Relaxed structures: Ag3NO3Se

In Ag3NO3Se, one Se atom in 4 was replaced by Br or Sn. All runs used one cell of 32 atoms, in which the atoms and the lattice relaxed.

Br substituting for Se in Ag3NO3Se (R3c), 1 in 4, spin-polarized, relaxed in r2SCAN:
{"group": "R3", "cell": {"a": 8.623, "c": 21.934}, "sites": [["Ag", "9b", 0.1213, 0.717, 0.6753], ["Ag", "9b", 0.1232, 0.4048, 0.4223], ["Ag", "9b", 0.1266, 0.7096, 0.1657], ["Ag", "9b", 0.1282, 0.408, 0.9093], ["Br", "3a", 0, 0, 0.1197], ["N", "3a", 0, 0, 0.0388], ["N", "3a", 0, 0, 0.2734], ["N", "3a", 0, 0, 0.5354], ["N", "3a", 0, 0, 0.7907], ["O", "9b", 0.1514, 0.7362, 0.7882], ["O", "9b", 0.1953, 0.4623, 0.0476], ["O", "9b", 0.2041, 0.7436, 0.3093], ["O", "9b", 0.2051, 0.0779, 0.8994], ["Se", "3a", 0, 0, 0.3529], ["Se", "3a", 0, 0, 0.6145], ["Se", "3a", 0, 0, 0.8688]]}

Br substituting for Se in Ag3NO3Se (R3c), 1 in 4, spin-polarized, relaxed in PBEsol:
{"group": "R3", "cell": {"a": 8.51, "c": 22.127}, "sites": [["Ag", "9b", 0.1264, 0.4061, 0.4223], ["Ag", "9b", 0.1283, 0.7214, 0.6758], ["Ag", "9b", 0.1293, 0.7112, 0.1662], ["Ag", "9b", 0.1344, 0.4097, 0.91], ["Br", "3a", 0, 0, 0.121], ["N", "3a", 0, 0, 0.0389], ["N", "3a", 0, 0, 0.2737], ["N", "3a", 0, 0, 0.5353], ["N", "3a", 0, 0, 0.789], ["O", "9b", 0.146, 0.7319, 0.7878], ["O", "9b", 0.1881, 0.4586, 0.0478], ["O", "9b", 0.1939, 0.7362, 0.3093], ["O", "9b", 0.1986, 0.4581, 0.5646], ["Se", "3a", 0, 0, 0.3537], ["Se", "3a", 0, 0, 0.6147], ["Se", "3a", 0, 0, 0.8675]]}

Sn substituting for Se in Ag3NO3Se (R3c), 1 in 4, spin-polarized, relaxed in r2SCAN:
{"group": "R3", "cell": {"a": 8.472, "c": 22.91}, "sites": [["Ag", "9b", 0.0377, 0.2609, 0.2462], ["Ag", "9b", 0.0479, 0.7901, 0.4965], ["Ag", "9b", 0.0538, 0.7961, 0.0031], ["Ag", "9b", 0.0631, 0.2563, 0.7541], ["N", "3a", 0, 0, 0.2174], ["N", "3a", 0, 0, 0.4634], ["N", "3a", 0, 0, 0.7152], ["N", "3a", 0, 0, 0.9767], ["O", "9b", 0.0761, 0.2087, 0.1135], ["O", "9b", 0.0776, 0.8687, 0.3596], ["O", "9b", 0.0816, 0.2107, 0.6122], ["O", "9b", 0.0851, 0.571, 0.5235], ["Se", "3a", 0, 0, 0.141], ["Se", "3a", 0, 0, 0.3877], ["Se", "3a", 0, 0, 0.6396], ["Sn", "3a", 0, 0, 0.8878]]}

Sn substituting for Se in Ag3NO3Se (R3c), 1 in 4, spin-polarized, relaxed in PBEsol (doubtful):
{"group": "R3", "cell": {"a": 8.383, "c": 22.995}, "sites": [["Ag", "9b", 0.112, 0.4083, 0.4202], ["Ag", "9b", 0.1246, 0.7152, 0.1707], ["Ag", "9b", 0.1359, 0.7263, 0.6637], ["Ag", "9b", 0.1441, 0.4114, 0.9133], ["N", "3a", 0, 0, 0.024], ["N", "3a", 0, 0, 0.2845], ["N", "3a", 0, 0, 0.5346], ["N", "3a", 0, 0, 0.781], ["O", "9b", 0.1774, 0.7613, 0.8114], ["O", "9b", 0.1937, 0.4549, 0.5524], ["O", "9b", 0.1943, 0.7396, 0.3056], ["O", "9b", 0.1969, 0.4526, 0.0551], ["Se", "3a", 0, 0, 0.3612], ["Se", "3a", 0, 0, 0.6113], ["Se", "3a", 0, 0, 0.8584], ["Sn", "3a", 0, 0, 0.1126]]}
